Relaxed structures: TaCr2

Hydrostatic pressure was applied to TaCr2. The atoms and the lattice relaxed at each pressure.

TaCr2 (P63/mmc), at 5 GPa, relaxed in PBEsol:
{"group": "P6_3/mmc", "cell": {"a": 4.809, "c": 7.918}, "sites": [["Cr", "2a", 0, 0, 0], ["Cr", "6h", 0.1699, 0.3398, 0.75], ["Ta", "4f", "1/3", "2/3", 0.06]]}

TaCr2 (P63/mmc), at 10 GPa, relaxed in PBEsol:
{"group": "P6_3/mmc", "cell": {"a": 4.781, "c": 7.874}, "sites": [["Cr", "2a", 0, 0, 0], ["Cr", "6h", 0.1699, 0.3398, 0.75], ["Ta", "4f", "1/3", "2/3", 0.06]]}

TaCr2 (P63/mmc), at 15 GPa, relaxed in PBEsol:
{"group": "P6_3/mmc", "cell": {"a": 4.755, "c": 7.832}, "sites": [["Cr", "2a", 0, 0, 0], ["Cr", "6h", 0.1699, 0.3399, 0.75], ["Ta", "4f", "1/3", "2/3", 0.06]]}

TaCr2 (P63/mmc), at 20 GPa, relaxed in PBEsol:
{"group": "P6_3/mmc", "cell": {"a": 4.731, "c": 7.793}, "sites": [["Cr", "2a", 0, 0, 0], ["Cr", "6h", 0.1699, 0.3399, 0.75], ["Ta", "4f", "1/3", "2/3", 0.06]]}

TaCr2 (P63/mmc), at 20 GPa, relaxed in r2SCAN:
{"group": "P6_3/mmc", "cell": {"a": 4.758, "c": 7.823}, "sites": [["Cr", "2a", 0, 0, 0], ["Cr", "6h", 0.1699, 0.3398, 0.75], ["Ta", "4f", "1/3", "2/3", 0.0599]]}
